Relaxed structures: Cu2CdGeSe4

In Cu2CdGeSe4, one Cd atom in 4 was replaced by Ru or Ta. All runs used one cell of 32 atoms, in which the atoms and the lattice relaxed.

Cu2CdGeSe4 (I-42m), relaxed in r2SCAN+SOC:
{"group": "I-42m", "cell": {"a": 5.776, "c": 11.075}, "sites": [["Cd", "2a", 0, 0, 0], ["Cu", "4d", 0, 0.5, 0.25], ["Ge", "2b", 0, 0, 0.5], ["Se", "8i", 0.2307, 0.2307, 0.6353]]}

Ru substituting for Cd in Cu2CdGeSe4 (I-42m), 1 in 4, relaxed in r2SCAN:
{"group": "I-4m2", "cell": {"a": 8.155, "c": 21.875}, "sites": [["Cd", "2b", 0, 0, 0.5], ["Cd", "2c", 0, 0.5, 0.25], ["Cd", "2d", 0, 0.5, 0.75], ["Cu", "16j", 0.2418, 0.2465, 0.1226], ["Ge", "4e", 0, 0, 0.2537], ["Ge", "4f", 0, 0.5, 0.0009], ["Ru", "2a", 0, 0, 0], ["Se", "8i", 0, 0.2283, 0.816], ["Se", "8i", 0, 0.2368, 0.3215], ["Se", "8i", 0, 0.2424, 0.0606], ["Se", "8i", 0, 0.2705, 0.5685]]}

Ru substituting for Cd in Cu2CdGeSe4 (I-42m), 1 in 4, relaxed in PBEsol:
{"group": "I-4m2", "cell": {"a": 8.094, "c": 21.791}, "sites": [["Cd", "2b", 0, 0, 0.5], ["Cd", "2c", 0, 0.5, 0.25], ["Cd", "2d", 0, 0.5, 0.75], ["Cu", "16j", 0.2429, 0.2461, 0.1228], ["Ge", "4e", 0, 0, 0.2539], ["Ge", "4f", 0, 0.5, 0.0018], ["Ru", "2a", 0, 0, 0], ["Se", "8i", 0, 0.2307, 0.8169], ["Se", "8i", 0, 0.2389, 0.0615], ["Se", "8i", 0, 0.2399, 0.3225], ["Se", "8i", 0, 0.2688, 0.5688]]}

Ru substituting for Cd in Cu2CdGeSe4 (I-42m), 1 in 4, relaxed in r2SCAN+SOC:
{"group": "I-4m2", "cell": {"a": 8.155, "c": 21.878}, "sites": [["Cd", "2b", 0, 0, 0.5], ["Cd", "2c", 0, 0.5, 0.25], ["Cd", "2d", 0, 0.5, 0.75], ["Cu", "16j", 0.2418, 0.2465, 0.1226], ["Ge", "4e", 0, 0, 0.2537], ["Ge", "4f", 0, 0.5, 0.001], ["Ru", "2a", 0, 0, 0], ["Se", "8i", 0, 0.2284, 0.816], ["Se", "8i", 0, 0.2369, 0.3215], ["Se", "8i", 0, 0.2426, 0.0606], ["Se", "8i", 0, 0.2704, 0.5685]]}

Ru substituting for Cd in Cu2CdGeSe4 (I-42m), 1 in 4, relaxed in HSE06 (doubtful: a missing or small moment may come from starting with too little spin, or none):
{"group": "I-4m2", "cell": {"a": 8.162, "c": 22.108}, "sites": [["Cd", "2b", 0, 0, 0.5], ["Cd", "2c", 0, 0.5, 0.25], ["Cd", "2d", 0, 0.5, 0.75], ["Cu", "16j", 0.2416, 0.2463, 0.1228], ["Ge", "4e", 0, 0, 0.2536], ["Ge", "4f", 0, 0.5, 0.5008], ["Ru", "2a", 0, 0, 0], ["Se", "8i", 0, 0.2267, 0.8147], ["Se", "8i", 0, 0.2351, 0.3198], ["Se", "8i", 0, 0.2453, 0.0585], ["Se", "8i", 0, 0.2704, 0.5679]]}

Ta substituting for Cd in Cu2CdGeSe4 (I-42m), 1 in 4, relaxed in r2SCAN:
{"group": "I-4m2", "cell": {"a": 8.203, "c": 22.247}, "sites": [["Cd", "2b", 0, 0, 0.5], ["Cd", "2c", 0, 0.5, 0.25], ["Cd", "2d", 0, 0.5, 0.75], ["Cu", "16j", 0.2428, 0.2519, 0.8737], ["Ge", "4e", 0, 0, 0.255], ["Ge", "4f", 0, 0.5, 0.0003], ["Se", "8i", 0, 0.2282, 0.8133], ["Se", "8i", 0, 0.2343, 0.0668], ["Se", "8i", 0, 0.2379, 0.3207], ["Se", "8i", 0, 0.2666, 0.5696], ["Ta", "2a", 0, 0, 0]]}

Ta substituting for Cd in Cu2CdGeSe4 (I-42m), 1 in 4, relaxed in PBEsol:
{"group": "I-4m2", "cell": {"a": 8.144, "c": 22.047}, "sites": [["Cd", "2b", 0, 0, 0.5], ["Cd", "2c", 0, 0.5, 0.25], ["Cd", "2d", 0, 0.5, 0.75], ["Cu", "16j", 0.2432, 0.2513, 0.874], ["Ge", "4e", 0, 0, 0.2551], ["Ge", "4f", 0, 0.5, 0.0006], ["Se", "8i", 0, 0.2305, 0.8146], ["Se", "8i", 0, 0.2358, 0.0672], ["Se", "8i", 0, 0.2411, 0.3219], ["Se", "8i", 0, 0.2652, 0.57], ["Ta", "2a", 0, 0, 0]]}

Ta substituting for Cd in Cu2CdGeSe4 (I-42m), 1 in 4, relaxed in r2SCAN+SOC:
{"group": "I-4m2", "cell": {"a": 8.202, "c": 22.248}, "sites": [["Cd", "2b", 0, 0, 0.5], ["Cd", "2c", 0, 0.5, 0.25], ["Cd", "2d", 0, 0.5, 0.75], ["Cu", "16j", 0.2427, 0.252, 0.8737], ["Ge", "4e", 0, 0, 0.255], ["Ge", "4f", 0, 0.5, 0.0004], ["Se", "8i", 0, 0.2283, 0.8133], ["Se", "8i", 0, 0.2343, 0.0668], ["Se", "8i", 0, 0.238, 0.3207], ["Se", "8i", 0, 0.2665, 0.5696], ["Ta", "2a", 0, 0, 0]]}

Ta substituting for Cd in Cu2CdGeSe4 (I-42m), 1 in 4, relaxed in HSE06:
{"group": "I-4m2", "cell": {"a": 8.208, "c": 22.588}, "sites": [["Cd", "2b", 0, 0, 0.5], ["Cd", "2c", 0, 0.5, 0.25], ["Cd", "2d", 0, 0.5, 0.75], ["Cu", "16j", 0.2421, 0.2545, 0.8729], ["Ge", "4e", 0, 0, 0.2547], ["Ge", "4f", 0, 0.5, 0.5], ["Se", "8i", 0, 0.2266, 0.8117], ["Se", "8i", 0, 0.2308, 0.0665], ["Se", "8i", 0, 0.2351, 0.3185], ["Se", "8i", 0, 0.2667, 0.5686], ["Ta", "2a", 0, 0, 0]]}
